Relaxed structures: Sn2SeS3

Superlattices of Sn2SeS3 and Sn2TeS3 were built with (001) interfaces. Each has n planes of Se and then n of Te, and n was varied. Indices refer to the conventional cell of the ordered crystal (C2). On the tetragonal axes of the simpler crystal in which S and Se aren't told apart, (001) is of the type {101}. Each stands free: its atoms and lattice relaxed, so the two kinds of layer share one in-plane lattice. The two pure crystals are given unstrained, in the same structure.

Sn4TeSeS6 (C2), 1 + 1 superlattice, relaxed in PBEsol (VASP):
{"group": "C2", "cell": {"a": 11.655, "b": 5.755, "c": 11.85, "beta": 117.83}, "sites": [["S", "4c", 0.0039, 0.3834, 0.2553], ["S", "4c", 0.2431, 0.3906, 0.6171], ["S", "4c", 0.2463, 0.8873, 0.8664], ["Se", "2b", 0, 0.85, 0.5], ["Sn", "4c", 0.1225, 0.1306, 0.6824], ["Sn", "4c", 0.1302, 0.1246, 0.1954], ["Te", "2a", 0, 0.817, 0]]}

Sn4TeSeS6 (C2), 2 + 2 superlattice, relaxed in r2SCAN (VASP):
{"group": "C2", "cell": {"a": 11.6, "b": 5.967, "c": 21.532, "beta": 91.24}, "sites": [["S", "2a", 0, 0.1502, 0], ["S", "2b", 0, 0.6528, 0.5], ["S", "4c", 0.0567, 0.6667, 0.6837], ["S", "4c", 0.0605, 0.1642, 0.2006], ["S", "4c", 0.1913, 0.1657, 0.5582], ["S", "4c", 0.1916, 0.6658, 0.0576], ["S", "4c", 0.2482, 0.1511, 0.7427], ["Se", "4c", 0.1263, 0.1493, 0.3792], ["Sn", "4c", 0.0922, 0.9077, 0.7726], ["Sn", "4c", 0.0949, 0.412, 0.2879], ["Sn", "4c", 0.1561, 0.9085, 0.9689], ["Sn", "4c", 0.1568, 0.4119, 0.4706], ["Te", "4c", 0.1239, 0.6204, 0.8709]]}

Sn4TeSeS6 (C2), 2 + 2 superlattice, relaxed in PBEsol (VASP):
{"group": "C2", "cell": {"a": 11.649, "b": 5.76, "c": 20.974, "beta": 91.51}, "sites": [["S", "2a", 0, 0.1464, 0], ["S", "2b", 0, 0.6495, 0.5], ["S", "4c", 0.0576, 0.1406, 0.8202], ["S", "4c", 0.0634, 0.6435, 0.3044], ["S", "4c", 0.1884, 0.6445, 0.9377], ["S", "4c", 0.1903, 0.1405, 0.4378], ["S", "4c", 0.2469, 0.6483, 0.7565], ["Se", "4c", 0.1266, 0.6811, 0.1212], ["Sn", "4c", 0.0906, 0.9068, 0.7265], ["Sn", "4c", 0.0955, 0.4005, 0.2123], ["Sn", "4c", 0.1567, 0.9054, 0.5314], ["Sn", "4c", 0.1571, 0.4017, 0.0296], ["Te", "4c", 0.1234, 0.214, 0.6287]]}

Sn2TeS3 (C2), relaxed in r2SCAN (VASP):
{"group": "C2", "cell": {"a": 11.596, "b": 6.008, "c": 6.324, "beta": 118.58}, "sites": [["S", "2b", 0, 0.3696, 0.5], ["S", "4c", 0.2478, 0.8878, 0.7232], ["Sn", "4c", 0.1265, 0.1303, 0.38], ["Te", "2a", 0, 0.8441, 0]]}

Sn2TeS3 (C2), relaxed in PBEsol (VASP):
{"group": "C2", "cell": {"a": 11.689, "b": 5.774, "c": 6.018, "beta": 116.78}, "sites": [["S", "2b", 0, 0.3831, 0.5], ["S", "4c", 0.2487, 0.3949, 0.2561], ["Sn", "4c", 0.127, 0.1285, 0.3784], ["Te", "2a", 0, 0.82, 0]]}
